Relaxed structures: HfS3

In HfS3, a fraction x of the Hf atoms was replaced by Zr. Every composition used one cell of 8 atoms with 2 of these sites, and the atoms and the lattice relaxed.

HfS3 (P21/m), relaxed in r2SCAN+D3(BJ) (VASP):
{"group": "P2_1/m", "cell": {"a": 5.087, "b": 3.584, "c": 8.949, "beta": 97.32}, "sites": [["Hf", "2e", 0.2155, 0.75, 0.3452], ["S", "2e", 0.0289, 0.75, 0.8276], ["S", "2e", 0.2622, 0.25, 0.5533], ["S", "2e", 0.3769, 0.25, 0.1694]]}

HfS3 (P21/m), relaxed in HSE06+D3(BJ) (VASP):
{"group": "P2_1/m", "cell": {"a": 5.006, "b": 3.547, "c": 8.753, "beta": 97.16}, "sites": [["Hf", "2e", 0.216, 0.75, 0.3425], ["S", "2e", 0.0311, 0.75, 0.8318], ["S", "2e", 0.2622, 0.25, 0.5549], ["S", "2e", 0.3784, 0.25, 0.1635]]}

HfZrS6 (Pm), relaxed in r2SCAN+D3(BJ) (VASP):
{"group": "Pm", "cell": {"a": 5.11, "b": 3.608, "c": 8.969, "beta": 97.3}, "sites": [["Hf", "1a", 0.7844, 0, 0.6552], ["S", "1a", 0.2628, 0, 0.5561], ["S", "1a", 0.3748, 0, 0.1672], ["S", "1a", 0.9725, 0, 0.1704], ["S", "1b", 0.0276, 0.5, 0.827], ["S", "1b", 0.6238, 0.5, 0.8303], ["S", "1b", 0.7383, 0.5, 0.4484], ["Zr", "1b", 0.2157, 0.5, 0.3454]]}

HfZrS6 (Pm), relaxed in rev-vdW-DF2 (VASP):
{"group": "Pm", "cell": {"a": 5.106, "b": 3.605, "c": 8.964, "beta": 97.19}, "sites": [["Hf", "1a", 0.7841, 0, 0.6557], ["S", "1a", 0.2628, 0, 0.5566], ["S", "1a", 0.3782, 0, 0.166], ["S", "1a", 0.97, 0, 0.1699], ["S", "1b", 0.0303, 0.5, 0.8281], ["S", "1b", 0.6202, 0.5, 0.8318], ["S", "1b", 0.7382, 0.5, 0.4472], ["Zr", "1b", 0.216, 0.5, 0.3447]]}

HfZrS6 (Pm), relaxed in HSE06+D3(BJ) (VASP):
{"group": "Pm", "cell": {"a": 5.025, "b": 3.567, "c": 8.765, "beta": 97.11}, "sites": [["Hf", "1a", 0.7839, 0, 0.6578], ["S", "1a", 0.2628, 0, 0.5572], ["S", "1a", 0.3765, 0, 0.1615], ["S", "1a", 0.9703, 0, 0.1668], ["S", "1b", 0.0298, 0.5, 0.8312], ["S", "1b", 0.6221, 0.5, 0.8364], ["S", "1b", 0.7383, 0.5, 0.4465], ["Zr", "1b", 0.2163, 0.5, 0.3427]]}

ZrS3 (P21/m), relaxed in HSE06+D3(BJ) (VASP):
{"group": "P2_1/m", "cell": {"a": 5.045, "b": 3.588, "c": 8.775, "beta": 97.07}, "sites": [["S", "2e", 0.0285, 0.75, 0.8326], ["S", "2e", 0.2623, 0.25, 0.5559], ["S", "2e", 0.3759, 0.25, 0.1616], ["Zr", "2e", 0.2164, 0.75, 0.3424]]}
